Crystal record: CaLa2Ag3Au3 (P-62m)

CaLa2Ag3Au3 was modelled from CaLa2Ag6 (P6/mmm) by replacing 50% of the Ag by Au in an ordered pattern.

We optimised the atoms and lattice with plane-wave r2SCAN in our DFT code, keeping the symmetry. For comparison we relaxed it with the hybrid HSE06 (our DFT code) and PBEsol (our DFT code).

Computing times, on virtual CPUs of a shared AMD EPYC server
Method | k-points | One run
r2SCAN (our DFT code) | 5×5×9 | 68 s on 1 CPU
r2SCAN (VASP) | 5×5×9 | not given
PBEsol (our DFT code) | 5×5×9 | 43 s on 1 CPU
MS-B86bl (VASP) | 5×5×9 | not given
r2SCAN+D4+SOC (our DFT code) | 5×5×9 | 81 s on 2 CPUs
HSE06 (our DFT code) | 5×5×9 | 48 s on 8 CPUs
One run is the wall time to compute the 9-atom cell from scratch, at fixed geometry with those k-points, plus any analysis of its bands, orbitals and charges, which differs between methods.

HSE06 tends to make a metal's bands too wide and its moments too large, so a GGA is often nearer to measurement. The density of states is a broadened average over interpolated bands, and can be 20% or more from the value at the Fermi level itself.

Property | r2SCAN | HSE06 | PBEsol
Formation energy (eV/atom) | −0.580 | −0.533 | −0.512
Volume per atom (Å³) | 24.14 | 24.55 | 23.10
Bulk modulus (GPa) | n/a | n/a | 67
Density of states within 0.4 eV of E_F (states/eV per atom) | 0.61 | 0.54 | 0.65
Shear modulus (GPa) | n/a | n/a | 15

It has no band gap in r2SCAN. It has none in HSE06 either.

At 0 K, PBEsol finds no imaginary vibration at the zone centre, though the machine-learned potential PET-OMat-S finds a vibration that is very soft or unstable. Its r2SCAN energy of mixing from CaLa2Ag6 and CaLa2Au6 in the P6/mmm structure is −28 meV/atom.

The crystal is hexagonal (P-62m). Its primitive cell in JSON:
{"lattice_angstrom": [[4.1005, 0.0, 7.1022], [4.1005, 0.0, -7.1022], [0.0, 3.7298, 0.0]], "species": ["Ca", "Au", "Au", "Au", "Ag", "Ag", "Ag", "La", "La"], "fractional": [[0.0, 0.0, 0.0], [0.3384, 0.0, 0.5], [0.6616, 0.6616, 0.5], [0.0, 0.3384, 0.5], [0.6749, 0.0, 0.5], [0.3251, 0.3251, 0.5], [0.0, 0.6749, 0.5], [0.3333, 0.6667, 0.0], [0.6667, 0.3333, 0.0]]}